Relaxed structures: Ge2Si5

Hydrostatic pressure was applied to Ge2Si5. The atoms and the lattice relaxed at each pressure.

Ge2Si5 (Cm), relaxed in PBEsol (GPAW):
{"group": "Cm", "cell": {"a": 16.954, "b": 3.9, "c": 9.527, "beta": 111.97}, "sites": [["Ge", "2a", 0.0005, 0, 0.2512], ["Ge", "2a", 0.2136, 0.5, 0.647], ["Ge", "2a", 0.2154, 0.5, 0.3906], ["Ge", "2a", 0.2853, 0, 0.104], ["Si", "2a", 0.0698, 0.5, 0.9624], ["Si", "2a", 0.0716, 0.5, 0.2106], ["Si", "2a", 0.1396, 0, 0.9279], ["Si", "2a", 0.1405, 0, 0.6818], ["Si", "2a", 0.2891, 0, 0.3588], ["Si", "2a", 0.3576, 0.5, 0.0672], ["Si", "2a", 0.3592, 0.5, 0.822], ["Si", "2a", 0.4282, 0, 0.7849], ["Si", "2a", 0.4297, 0, 0.5376], ["Si", "2a", 0.4999, 0.5, 0.504]]}

Ge2Si5 (Cm), at 1 GPa, relaxed in PBEsol (GPAW):
{"group": "Cm", "cell": {"a": 16.891, "b": 3.885, "c": 9.491, "beta": 111.97}, "sites": [["Ge", "2a", 0.0005, 0, 0.2512], ["Ge", "2a", 0.2136, 0.5, 0.647], ["Ge", "2a", 0.2154, 0.5, 0.3906], ["Ge", "2a", 0.2852, 0, 0.104], ["Si", "2a", 0.0698, 0.5, 0.9624], ["Si", "2a", 0.0716, 0.5, 0.2106], ["Si", "2a", 0.1396, 0, 0.928], ["Si", "2a", 0.1406, 0, 0.6818], ["Si", "2a", 0.2891, 0, 0.3588], ["Si", "2a", 0.3576, 0.5, 0.0672], ["Si", "2a", 0.3592, 0.5, 0.8219], ["Si", "2a", 0.4282, 0, 0.7848], ["Si", "2a", 0.4297, 0, 0.5376], ["Si", "2a", 0.4999, 0.5, 0.504]]}

Ge2Si5 (Cm), at 2 GPa, relaxed in PBEsol (GPAW):
{"group": "Cm", "cell": {"a": 16.83, "b": 3.872, "c": 9.457, "beta": 111.97}, "sites": [["Ge", "2a", 0.0005, 0, 0.2513], ["Ge", "2a", 0.2137, 0.5, 0.647], ["Ge", "2a", 0.2154, 0.5, 0.3906], ["Ge", "2a", 0.2852, 0, 0.104], ["Si", "2a", 0.0698, 0.5, 0.9624], ["Si", "2a", 0.0716, 0.5, 0.2107], ["Si", "2a", 0.1396, 0, 0.928], ["Si", "2a", 0.1406, 0, 0.6819], ["Si", "2a", 0.2891, 0, 0.3588], ["Si", "2a", 0.3576, 0.5, 0.0672], ["Si", "2a", 0.3592, 0.5, 0.8219], ["Si", "2a", 0.4282, 0, 0.7848], ["Si", "2a", 0.4297, 0, 0.5376], ["Si", "2a", 0.4999, 0.5, 0.504]]}

Ge2Si5 (Cm), at 3 GPa, relaxed in PBEsol (GPAW):
{"group": "Cm", "cell": {"a": 16.773, "b": 3.859, "c": 9.425, "beta": 111.97}, "sites": [["Ge", "2a", 0.0005, 0, 0.2513], ["Ge", "2a", 0.2137, 0.5, 0.647], ["Ge", "2a", 0.2154, 0.5, 0.3906], ["Ge", "2a", 0.2852, 0, 0.104], ["Si", "2a", 0.0697, 0.5, 0.9624], ["Si", "2a", 0.0716, 0.5, 0.2107], ["Si", "2a", 0.1396, 0, 0.9281], ["Si", "2a", 0.1406, 0, 0.6819], ["Si", "2a", 0.2891, 0, 0.3588], ["Si", "2a", 0.3576, 0.5, 0.0672], ["Si", "2a", 0.3592, 0.5, 0.8218], ["Si", "2a", 0.4282, 0, 0.7847], ["Si", "2a", 0.4297, 0, 0.5376], ["Si", "2a", 0.4999, 0.5, 0.504]]}
